Relaxed structures: MgZnSe2

In MgZnSe2, one Se atom in 16 (site 2 of 2) was replaced by P, Cl or As. All runs used one cell of 32 atoms, in which the atoms and the lattice relaxed.

MgZnSe2 (Pmc21), relaxed in r2SCAN+D3(BJ):
{"group": "Pmc2_1", "cell": {"a": 4.075, "b": 7.096, "c": 6.673}, "sites": [["Mg", "2a", 0, 0.1705, 0.4999], ["Se", "2a", 0, 0.1736, 0.116], ["Se", "2b", 0.5, 0.3434, 0.6335], ["Zn", "2b", 0.5, 0.3361, 0.0006]]}

P substituting for Se (site 2 of 2) in MgZnSe2 (Pmc21), 1 in 16, spin-polarized, relaxed in r2SCAN:
32
Lattice="0 7.1776 6.7396 0 -7.1637 6.7247 8.0926 -0.007 -6.7322" pbc="T T T"
Se 6.067 -2.477 -2.466
Mg 3.945 1.15 -0.055
Zn 6.095 -2.413 -0.004
Mg 8.052 1.246 0.01
Zn 6.044 4.757 0.003
Se 4.052 -1.266 0.799
Se 8.087 5.905 0.806
Se 6.184 -4.704 0.894
Se 5.955 2.467 0.901
P 2.023 2.559 0.973
Zn 2.023 2.446 3.293
Zn 6.097 -4.752 3.366
Zn 2.023 -4.718 3.355
Mg 0.005 -1.204 3.382
Mg 4.041 -1.204 3.382
Zn 6.042 2.419 3.373
Mg 4.039 5.947 3.356
Se 4.046 -5.928 4.109
Se 0.015 1.251 4.169
Se 4.032 1.251 4.169
Se 2.023 -2.46 4.288
Se 6.071 -2.47 4.267
Se 2.023 4.71 4.297
Mg 0.102 -6.014 6.67
Mg 4.087 1.253 6.742
Zn 2.023 4.75 6.745
Zn 2.023 -2.475 6.777
Se 0.003 -1.204 7.506
Se 4.043 -1.204 7.506
Se 2.023 2.475 7.638
Mg 0.008 -1.217 10.08
Se 0 1.249 10.849

P substituting for Se (site 2 of 2) in MgZnSe2 (Pmc21), 1 in 16, spin-polarized, relaxed in PBEsol:
32
Lattice="0 7.1574 6.7136 0 -7.1477 6.7033 8.0398 -0.0048 -6.7085" pbc="T T T"
Se 6.028 -2.482 -2.446
Zn 6.054 -2.408 -0.001
Mg 3.902 1.167 -0.05
Mg 8 1.243 0.009
Zn 6.006 4.745 0.004
Se 4.029 -1.26 0.788
Se 8.031 5.893 0.793
Se 6.142 -4.676 0.904
Se 5.918 2.477 0.91
P 2.01 2.547 0.966
Zn 2.01 -4.709 3.349
Zn 2.01 2.438 3.263
Mg 4.009 5.925 3.339
Zn 6.056 -4.74 3.357
Mg 0.005 -1.203 3.367
Mg 4.015 -1.203 3.367
Zn 6.004 2.412 3.362
Se 4.022 -5.914 4.088
Se 8.038 1.239 4.093
Se 0.017 1.252 4.147
Se 4.003 1.252 4.147
Se 2.01 -2.467 4.282
Se 6.031 -2.477 4.262
Se 2.01 4.676 4.29
Mg 0.118 -5.981 6.654
Mg 4.059 1.248 6.718
Zn 2.01 4.741 6.723
Zn 2.01 -2.493 6.754
Se 0.009 -1.21 7.47
Se 4.011 -1.21 7.47
Se 2.01 2.483 7.621
Mg 0.011 -1.223 10.043

P substituting for Se (site 2 of 2) in MgZnSe2 (Pmc21), 1 in 16, spin-polarized, relaxed in r2SCAN+D3(BJ):
32
Lattice="0 7.1393 6.7043 0 -7.1274 6.6916 8.0386 -0.0059 -6.6979" pbc="T T T"
Se 6.027 -2.465 -2.453
Mg 3.911 1.143 -0.057
Zn 6.056 -2.401 -0.005
Mg 7.995 1.242 0.011
Zn 6.002 4.733 0.001
Se 4.026 -1.257 0.797
Se 8.032 5.876 0.804
Se 6.15 -4.679 0.89
Se 5.908 2.454 0.896
P 2.01 2.546 0.967
Zn 2.01 -4.696 3.338
Zn 6.057 -4.729 3.348
Zn 2.01 2.43 3.277
Mg 4.011 5.915 3.336
Mg 0.005 -1.197 3.364
Mg 4.014 -1.197 3.364
Zn 6.001 2.404 3.354
Se 4.02 -5.902 4.088
Se 8.038 1.232 4.094
Se 6.031 -2.459 4.245
Se 0.015 1.241 4.151
Se 4.004 1.241 4.151
Se 2.01 -2.449 4.267
Se 2.01 4.682 4.277
Mg 0.108 -5.984 6.634
Zn 2.01 -2.46 6.743
Mg 4.063 1.248 6.709
Zn 2.01 4.725 6.712
Se 0.005 -1.194 7.468
Se 4.014 -1.194 7.468
Se 2.01 2.461 7.599
Mg 0.009 -1.212 10.027

Cl substituting for Se (site 2 of 2) in MgZnSe2 (Pmc21), 1 in 16, relaxed in r2SCAN:
32
Lattice="0 7.1325 6.7348 0 -7.1429 6.7459 8.2961 0.0052 -6.7404" pbc="T T T"
Mg 8.289 -1.231 -3.39
Se 8.245 1.221 -2.575
Se 6.226 -2.443 -2.477
Zn 6.199 -2.393 -0.01
Mg 4.132 1.203 -0.026
Mg 8.246 1.206 0.025
Zn 6.245 4.745 -0.016
Se 8.269 -1.266 0.8
Se 4.137 -1.239 0.773
Cl 2.074 2.339 0.759
Se 6.272 -4.689 0.899
Se 6.173 2.449 0.893
Zn 2.074 -4.787 3.333
Mg 4.155 -1.236 3.35
Zn 6.199 -4.738 3.376
Mg 8.28 -1.219 3.385
Zn 6.245 2.4 3.371
Mg 4.164 5.919 3.38
Zn 2.074 2.334 3.835
Se 4.135 -5.89 4.151
Se 2.074 -2.462 4.217
Se 4.199 1.216 4.165
Se 6.218 -2.448 4.263
Se 2.074 4.711 4.255
Zn 2.074 -2.075 6.613
Mg 0.016 -5.94 6.72
Zn 2.074 4.749 6.749
Mg 4.198 1.201 6.765
Se 4.175 -1.271 7.541
Se 0.011 5.894 7.508
Se 2.074 2.419 7.587
Se 0.013 1.242 10.886

Cl substituting for Se (site 2 of 2) in MgZnSe2 (Pmc21), 1 in 16, relaxed in PBEsol:
32
Lattice="0 7.12 6.7016 0 -7.1285 6.7106 8.2468 0.0042 -6.7061" pbc="T T T"
Mg 8.243 -1.234 -3.373
Se 8.196 1.222 -2.58
Se 6.19 -2.449 -2.455
Zn 6.163 -2.388 -0.006
Mg 4.103 1.211 -0.018
Mg 8.201 1.199 0.019
Zn 6.208 4.737 -0.01
Se 8.224 -1.273 0.787
Se 4.11 -1.238 0.758
Cl 2.062 2.387 0.786
Se 6.229 -4.667 0.901
Se 6.141 2.457 0.897
Zn 2.062 -4.775 3.31
Mg 4.127 -1.238 3.333
Zn 6.161 -4.723 3.36
Mg 8.229 -1.211 3.369
Zn 6.21 2.401 3.355
Mg 4.142 5.913 3.365
Zn 2.062 2.334 3.788
Se 4.109 -5.869 4.124
Se 4.174 1.218 4.127
Se 2.062 -2.477 4.205
Se 2.062 4.695 4.237
Se 6.18 -2.453 4.251
Zn 2.062 -2.139 6.6
Mg 0.02 -5.918 6.693
Mg 4.169 1.195 6.726
Zn 2.062 4.737 6.71
Se 4.146 -1.277 7.493
Se 0.013 5.882 7.46
Se 2.062 2.428 7.552
Se 0.014 1.251 10.826

Cl substituting for Se (site 2 of 2) in MgZnSe2 (Pmc21), 1 in 16, relaxed in r2SCAN+D3(BJ):
32
Lattice="0 7.0859 6.6885 0 -7.0938 6.697 8.2581 0.0039 -6.6927" pbc="T T T"
Mg 8.253 -1.227 -3.365
Se 8.208 1.212 -2.567
Se 6.197 -2.425 -2.46
Zn 6.167 -2.37 -0.006
Mg 4.11 1.203 -0.012
Mg 8.211 1.194 0.018
Zn 6.22 4.72 -0.011
Se 8.23 -1.261 0.796
Se 4.111 -1.229 0.767
Cl 2.065 2.351 0.787
Se 6.237 -4.658 0.891
Se 6.151 2.432 0.887
Zn 2.065 -4.753 3.305
Mg 4.134 -1.231 3.327
Zn 6.221 2.382 3.35
Zn 6.166 -4.708 3.354
Mg 8.241 -1.205 3.363
Mg 4.146 5.884 3.359
Zn 2.065 2.316 3.751
Se 4.111 -5.846 4.13
Se 4.18 1.208 4.126
Se 2.065 -2.448 4.192
Se 6.19 -2.429 4.233
Se 2.065 4.679 4.212
Zn 2.065 -2.097 6.587
Mg 0.019 -5.891 6.685
Mg 4.176 1.19 6.711
Zn 2.065 4.715 6.691
Se 4.157 -1.265 7.489
Se 2.065 2.399 7.529
Se 0.018 5.857 7.455
Se 0.018 1.24 10.819

As substituting for Se (site 2 of 2) in MgZnSe2 (Pmc21), 1 in 16, spin-polarized, relaxed in r2SCAN:
32
Lattice="0 7.1911 6.7562 0 -7.1837 6.7483 8.1001 -0.0037 -6.7522" pbc="T T T"
Mg 8.098 -1.205 -3.363
Se 6.074 -2.484 -2.474
Mg 3.981 1.113 -0.089
Zn 6.109 -2.426 -0.01
Mg 8.052 1.261 0.027
Zn 6.041 4.761 -0.006
Se 4.067 -1.282 0.805
Se 8.094 -1.199 0.776
Se 8.083 5.905 0.809
Se 6.204 -4.713 0.9
Se 5.946 2.474 0.904
As 2.025 2.562 0.979
Zn 6.109 -4.764 3.375
Zn 2.025 -4.73 3.368
Mg 4.052 -1.201 3.389
Zn 2.025 2.442 3.383
Zn 6.042 2.423 3.379
Mg 4.042 5.951 3.355
Se 4.054 -5.949 4.103
Se 8.096 1.238 4.107
Se 0.003 1.247 4.206
Se 4.048 1.247 4.206
Se 2.025 -2.456 4.28
Se 6.077 -2.48 4.278
Se 2.025 4.73 4.327
Mg 0.069 -6.071 6.659
Zn 2.025 -2.419 6.763
Mg 4.098 1.264 6.779
Zn 2.025 4.763 6.775
Se 4.056 -1.195 7.528
Se 2.025 2.482 7.663
Mg 0.008 -1.233 10.104

As substituting for Se (site 2 of 2) in MgZnSe2 (Pmc21), 1 in 16, spin-polarized, relaxed in PBEsol:
32
Lattice="0 7.1734 6.7303 0 -7.1677 6.7243 8.048 -0.0028 -6.7273" pbc="T T T"
Mg 8.046 -1.202 -3.35
Se 6.035 -2.492 -2.455
Mg 3.94 1.119 -0.095
Zn 6.07 -2.42 -0.008
Mg 7.993 1.265 0.033
Zn 6.002 4.751 -0.005
Se 4.045 -1.281 0.796
Se 8.046 -1.199 0.761
Se 8.027 5.89 0.799
Se 6.179 -4.685 0.909
Se 5.893 2.486 0.912
As 2.012 2.562 0.979
Mg 4.014 5.927 3.337
Zn 6.071 -4.754 3.365
Zn 2.012 -4.721 3.358
Mg 4.026 -1.2 3.378
Zn 2.012 2.436 3.367
Zn 6.001 2.417 3.368
Se 4.03 -5.937 4.071
Se 8.042 1.234 4.074
Se 0.004 1.247 4.188
Se 4.02 1.247 4.188
Se 2.012 -2.466 4.272
Se 6.037 -2.489 4.272
Se 2.012 4.701 4.322
Mg 0.084 -6.049 6.629
Zn 2.012 -2.422 6.737
Mg 4.079 1.267 6.76
Zn 2.012 4.756 6.756
Se 4.026 -1.196 7.488
Se 2.012 2.491 7.643
Mg 0.01 -1.241 10.062

As substituting for Se (site 2 of 2) in MgZnSe2 (Pmc21), 1 in 16, spin-polarized, relaxed in r2SCAN+D3(BJ):
32
Lattice="0 7.1512 6.7189 0 -7.1473 6.7148 8.0469 -0.0019 -6.7168" pbc="T T T"
Mg 8.045 -1.196 -3.344
Se 6.033 -2.472 -2.46
Mg 3.95 1.106 -0.093
Zn 6.07 -2.413 -0.01
Mg 7.995 1.258 0.029
Zn 6 4.736 -0.008
Se 4.042 -1.274 0.804
Se 8.043 -1.188 0.771
Se 8.028 5.875 0.806
Se 6.171 -4.687 0.896
Se 5.899 2.462 0.898
As 2.012 2.55 0.971
Mg 4.014 5.916 3.333
Zn 2.012 -4.707 3.352
Zn 6.069 -4.741 3.357
Mg 4.026 -1.194 3.373
Zn 2.012 2.425 3.365
Zn 6.001 2.408 3.359
Se 4.028 -5.923 4.08
Se 8.042 1.226 4.082
Se 0.003 1.237 4.188
Se 4.02 1.237 4.188
Se 6.037 -2.47 4.256
Se 2.012 -2.446 4.258
Se 2.012 4.701 4.305
Mg 0.073 -6.041 6.622
Zn 2.012 -2.404 6.727
Mg 4.075 1.26 6.746
Zn 2.012 4.737 6.742
Se 4.028 -1.186 7.488
Se 2.012 2.468 7.623
Mg 0.009 -1.231 10.048
